Relaxed structures: CuBi4Te7

In CuBi4Te7, one Bi atom in 12 (site 2 of 2) was replaced by Ti, Ge or Sn. All runs used one cell of 36 atoms, in which the atoms and the lattice relaxed.

CuBi4Te7 (P-3m1), relaxed in r2SCAN+D3(BJ) (our DFT code):
{"group": "P-3m1", "cell": {"a": 4.296, "c": 24.09}, "sites": [["Bi", "2d", "1/3", "2/3", 0.5865], ["Bi", "2d", "1/3", "2/3", 0.8576], ["Cu", "1a", 0, 0, 0], ["Te", "1b", 0, 0, 0.5], ["Te", "2c", 0, 0, 0.2161], ["Te", "2d", "1/3", "2/3", 0.0576], ["Te", "2d", "1/3", "2/3", 0.3405]]}

CuBi4Te7 (P-3m1), relaxed in rVV10 (our DFT code):
{"group": "P-3m1", "cell": {"a": 4.399, "c": 23.917}, "sites": [["Bi", "2d", "1/3", "2/3", 0.1466], ["Bi", "2d", "1/3", "2/3", 0.4117], ["Cu", "1a", 0, 0, 0], ["Te", "1b", 0, 0, 0.5], ["Te", "2c", 0, 0, 0.222], ["Te", "2d", "1/3", "2/3", 0.6631], ["Te", "2d", "1/3", "2/3", 0.9414]]}

CuBi4Te7 (P-3m1), relaxed in HSE06+D3(BJ) (our DFT code):
{"group": "P-3m1", "cell": {"a": 4.224, "c": 23.107}, "sites": [["Bi", "2d", "1/3", "2/3", 0.5888], ["Bi", "2d", "1/3", "2/3", 0.8547], ["Cu", "1a", 0, 0, 0], ["Te", "1b", 0, 0, 0.5], ["Te", "2c", 0, 0, 0.2224], ["Te", "2d", "1/3", "2/3", 0.0595], ["Te", "2d", "1/3", "2/3", 0.335]]}

CuBi4Te7 (P-3m1), relaxed in LDA (CP2K):
{"group": "P-3m1", "cell": {"a": 4.275, "c": 23.124}, "sites": [["Bi", "2d", "1/3", "2/3", 0.5886], ["Bi", "2d", "1/3", "2/3", 0.8537], ["Cu", "1a", 0, 0, 0], ["Te", "1b", 0, 0, 0.5], ["Te", "2c", 0, 0, 0.2232], ["Te", "2d", "1/3", "2/3", 0.0581], ["Te", "2d", "1/3", "2/3", 0.3348]]}

Ti substituting for Bi (site 2 of 2) in CuBi4Te7 (P-3m1), 1 in 12, relaxed in r2SCAN+D3(BJ) (our DFT code):
{"group": "P31m", "cell": {"a": 7.415, "c": 23.7}, "sites": [["Bi", "1a", 0, 0, 0.1453], ["Bi", "2b", "1/3", "2/3", 0.1439], ["Bi", "2b", "1/3", "2/3", 0.4124], ["Bi", "3c", 0, 0.6651, 0.587], ["Bi", "3c", 0, 0.666, 0.8548], ["Cu", "3c", 0, 0.3333, 0.0017], ["Te", "1a", 0, 0, 0.6603], ["Te", "1a", 0, 0, 0.9391], ["Te", "2b", "1/3", "2/3", 0.6615], ["Te", "2b", "1/3", "2/3", 0.9392], ["Te", "3c", 0, 0.3098, 0.4933], ["Te", "3c", 0, 0.3331, 0.7782], ["Te", "3c", 0, 0.3359, 0.2194], ["Te", "3c", 0, 0.6677, 0.0576], ["Te", "3c", 0, 0.7031, 0.3482], ["Ti", "1a", 0, 0, 0.4207]]}

Ti substituting for Bi (site 2 of 2) in CuBi4Te7 (P-3m1), 1 in 12, relaxed in rVV10 (our DFT code):
{"group": "P31m", "cell": {"a": 7.58, "c": 23.736}, "sites": [["Bi", "1a", 0, 0, 0.1494], ["Bi", "2b", "1/3", "2/3", 0.1476], ["Bi", "2b", "1/3", "2/3", 0.4113], ["Bi", "3c", 0, 0.6646, 0.5876], ["Bi", "3c", 0, 0.6657, 0.8521], ["Cu", "3c", 0, 0.3337, 0.0031], ["Te", "1a", 0, 0, 0.662], ["Te", "1a", 0, 0, 0.9383], ["Te", "2b", "1/3", "2/3", 0.6632], ["Te", "2b", "1/3", "2/3", 0.9385], ["Te", "3c", 0, 0.3079, 0.4921], ["Te", "3c", 0, 0.333, 0.7742], ["Te", "3c", 0, 0.3367, 0.224], ["Te", "3c", 0, 0.668, 0.0583], ["Te", "3c", 0, 0.7038, 0.3457], ["Ti", "1a", 0, 0, 0.4178]]}

Ti substituting for Bi (site 2 of 2) in CuBi4Te7 (P-3m1), 1 in 12, relaxed in HSE06+D3(BJ) (our DFT code):
{"group": "P31m", "cell": {"a": 7.278, "c": 22.949}, "sites": [["Bi", "1a", 0, 0, 0.149], ["Bi", "2b", "1/3", "2/3", 0.1462], ["Bi", "2b", "1/3", "2/3", 0.41], ["Bi", "3c", 0, 0.6645, 0.5879], ["Bi", "3c", 0, 0.6656, 0.853], ["Cu", "3c", 0, 0.3346, 0.0024], ["Te", "1a", 0, 0, 0.6636], ["Te", "1a", 0, 0, 0.9378], ["Te", "2b", "1/3", "2/3", 0.665], ["Te", "2b", "1/3", "2/3", 0.9384], ["Te", "3c", 0, 0.3102, 0.4923], ["Te", "3c", 0, 0.3325, 0.7735], ["Te", "3c", 0, 0.3389, 0.2248], ["Te", "3c", 0, 0.6693, 0.0597], ["Te", "3c", 0, 0.7044, 0.3436], ["Ti", "1a", 0, 0, 0.419]]}

Ti substituting for Bi (site 2 of 2) in CuBi4Te7 (P-3m1), 1 in 12, relaxed in LDA (CP2K):
{"group": "P31m", "cell": {"a": 7.359, "c": 23.03}, "sites": [["Bi", "1a", 0, 0, 0.1487], ["Bi", "2b", "1/3", "2/3", 0.1469], ["Bi", "2b", "1/3", "2/3", 0.4117], ["Bi", "3c", 0, 0.664, 0.5879], ["Bi", "3c", 0, 0.6653, 0.8523], ["Cu", "3c", 0, 0.3335, 0.002], ["Te", "1a", 0, 0, 0.6638], ["Te", "1a", 0, 0, 0.9392], ["Te", "2b", "1/3", "2/3", 0.6653], ["Te", "2b", "1/3", "2/3", 0.9393], ["Te", "3c", 0, 0.3076, 0.4922], ["Te", "3c", 0, 0.333, 0.7731], ["Te", "3c", 0, 0.336, 0.2245], ["Te", "3c", 0, 0.6674, 0.0575], ["Te", "3c", 0, 0.704, 0.3449], ["Ti", "1a", 0, 0, 0.4184]]}

Ge substituting for Bi (site 2 of 2) in CuBi4Te7 (P-3m1), 1 in 12, relaxed in r2SCAN+D3(BJ) (our DFT code):
{"group": "P31m", "cell": {"a": 7.4, "c": 23.921}, "sites": [["Bi", "1a", 0, 0, 0.1464], ["Bi", "2b", "1/3", "2/3", 0.145], ["Bi", "2b", "1/3", "2/3", 0.4134], ["Bi", "3c", 0, 0.6631, 0.5837], ["Bi", "3c", 0, 0.6666, 0.8564], ["Cu", "3c", 0, 0.3335, 0.0008], ["Ge", "1a", 0, 0, 0.4071], ["Te", "1a", 0, 0, 0.6578], ["Te", "1a", 0, 0, 0.9424], ["Te", "2b", "1/3", "2/3", 0.6589], ["Te", "2b", "1/3", "2/3", 0.9431], ["Te", "3c", 0, 0.3272, 0.4978], ["Te", "3c", 0, 0.3327, 0.7817], ["Te", "3c", 0, 0.3373, 0.2201], ["Te", "3c", 0, 0.669, 0.059], ["Te", "3c", 0, 0.6858, 0.3423]]}

Ge substituting for Bi (site 2 of 2) in CuBi4Te7 (P-3m1), 1 in 12, relaxed in rVV10 (our DFT code):
{"group": "P31m", "cell": {"a": 7.58, "c": 23.81}, "sites": [["Bi", "1a", 0, 0, 0.1503], ["Bi", "2b", "1/3", "2/3", 0.149], ["Bi", "2b", "1/3", "2/3", 0.4114], ["Bi", "3c", 0, 0.6629, 0.5854], ["Bi", "3c", 0, 0.6666, 0.852], ["Cu", "3c", 0, 0.3335, 0.0006], ["Ge", "1a", 0, 0, 0.4077], ["Te", "1a", 0, 0, 0.6611], ["Te", "1a", 0, 0, 0.9413], ["Te", "2b", "1/3", "2/3", 0.6622], ["Te", "2b", "1/3", "2/3", 0.9421], ["Te", "3c", 0, 0.3275, 0.4983], ["Te", "3c", 0, 0.3327, 0.776], ["Te", "3c", 0, 0.337, 0.2254], ["Te", "3c", 0, 0.669, 0.0596], ["Te", "3c", 0, 0.6841, 0.3395]]}

Ge substituting for Bi (site 2 of 2) in CuBi4Te7 (P-3m1), 1 in 12, relaxed in LDA (CP2K):
{"group": "P31m", "cell": {"a": 7.362, "c": 23.034}, "sites": [["Bi", "1a", 0, 0, 0.1505], ["Bi", "2b", "1/3", "2/3", 0.1486], ["Bi", "2b", "1/3", "2/3", 0.4112], ["Bi", "3c", 0, 0.6618, 0.5852], ["Bi", "3c", 0, 0.6664, 0.8523], ["Cu", "3c", 0, 0.3338, 0.0008], ["Ge", "1a", 0, 0, 0.4095], ["Te", "1a", 0, 0, 0.6621], ["Te", "1a", 0, 0, 0.942], ["Te", "2b", "1/3", "2/3", 0.6641], ["Te", "2b", "1/3", "2/3", 0.9423], ["Te", "3c", 0, 0.3237, 0.4973], ["Te", "3c", 0, 0.3326, 0.7746], ["Te", "3c", 0, 0.3378, 0.2267], ["Te", "3c", 0, 0.6686, 0.059], ["Te", "3c", 0, 0.687, 0.3385]]}

Sn substituting for Bi (site 2 of 2) in CuBi4Te7 (P-3m1), 1 in 12, relaxed in r2SCAN+D3(BJ) (our DFT code):
{"group": "P31m", "cell": {"a": 7.424, "c": 23.949}, "sites": [["Bi", "1a", 0, 0, 0.1449], ["Bi", "2b", "1/3", "2/3", 0.1438], ["Bi", "2b", "1/3", "2/3", 0.4118], ["Bi", "3c", 0, 0.6657, 0.5854], ["Bi", "3c", 0, 0.6669, 0.857], ["Cu", "3c", 0, 0.3332, 0.0004], ["Sn", "1a", 0, 0, 0.4142], ["Te", "1a", 0, 0, 0.659], ["Te", "1a", 0, 0, 0.9419], ["Te", "2b", "1/3", "2/3", 0.6594], ["Te", "2b", "1/3", "2/3", 0.9429], ["Te", "3c", 0, 0.3295, 0.4983], ["Te", "3c", 0, 0.333, 0.7826], ["Te", "3c", 0, 0.3374, 0.2186], ["Te", "3c", 0, 0.6697, 0.0585], ["Te", "3c", 0, 0.6763, 0.3408]]}

Sn substituting for Bi (site 2 of 2) in CuBi4Te7 (P-3m1), 1 in 12, relaxed in rVV10 (our DFT code):
{"group": "P31m", "cell": {"a": 7.609, "c": 23.816}, "sites": [["Bi", "1a", 0, 0, 0.1486], ["Bi", "2b", "1/3", "2/3", 0.1478], ["Bi", "2b", "1/3", "2/3", 0.4105], ["Bi", "3c", 0, 0.6655, 0.5871], ["Bi", "3c", 0, 0.6666, 0.8526], ["Cu", "3c", 0, 0.3336, 0.0001], ["Sn", "1a", 0, 0, 0.4114], ["Te", "1a", 0, 0, 0.6628], ["Te", "1a", 0, 0, 0.9417], ["Te", "2b", "1/3", "2/3", 0.663], ["Te", "2b", "1/3", "2/3", 0.9417], ["Te", "3c", 0, 0.3318, 0.4995], ["Te", "3c", 0, 0.3335, 0.7769], ["Te", "3c", 0, 0.3354, 0.2239], ["Te", "3c", 0, 0.6676, 0.0591], ["Te", "3c", 0, 0.6709, 0.3371]]}

Sn substituting for Bi (site 2 of 2) in CuBi4Te7 (P-3m1), 1 in 12, relaxed in HSE06+D3(BJ) (our DFT code):
{"group": "P31m", "cell": {"a": 7.302, "c": 23.016}, "sites": [["Bi", "1a", 0, 0, 0.1481], ["Bi", "2b", "1/3", "2/3", 0.1459], ["Bi", "2b", "1/3", "2/3", 0.4102], ["Bi", "3c", 0, 0.665, 0.5878], ["Bi", "3c", 0, 0.6666, 0.8541], ["Cu", "3c", 0, 0.3343, 0.0002], ["Sn", "1a", 0, 0, 0.4123], ["Te", "1a", 0, 0, 0.6641], ["Te", "1a", 0, 0, 0.9403], ["Te", "2b", "1/3", "2/3", 0.665], ["Te", "2b", "1/3", "2/3", 0.9407], ["Te", "3c", 0, 0.3273, 0.4981], ["Te", "3c", 0, 0.3331, 0.7764], ["Te", "3c", 0, 0.3388, 0.2243], ["Te", "3c", 0, 0.6698, 0.0601], ["Te", "3c", 0, 0.6759, 0.3362]]}

Sn substituting for Bi (site 2 of 2) in CuBi4Te7 (P-3m1), 1 in 12, relaxed in LDA (CP2K):
{"group": "P31m", "cell": {"a": 7.389, "c": 23.053}, "sites": [["Bi", "1a", 0, 0, 0.1484], ["Bi", "2b", "1/3", "2/3", 0.1474], ["Bi", "2b", "1/3", "2/3", 0.4108], ["Bi", "3c", 0, 0.6648, 0.5872], ["Bi", "3c", 0, 0.6666, 0.8529], ["Cu", "3c", 0, 0.3337, 0.0003], ["Sn", "1a", 0, 0, 0.4117], ["Te", "1a", 0, 0, 0.6643], ["Te", "1a", 0, 0, 0.9421], ["Te", "2b", "1/3", "2/3", 0.665], ["Te", "2b", "1/3", "2/3", 0.942], ["Te", "3c", 0, 0.3294, 0.4989], ["Te", "3c", 0, 0.3335, 0.7756], ["Te", "3c", 0, 0.3359, 0.225], ["Te", "3c", 0, 0.6678, 0.0584], ["Te", "3c", 0, 0.674, 0.336]]}
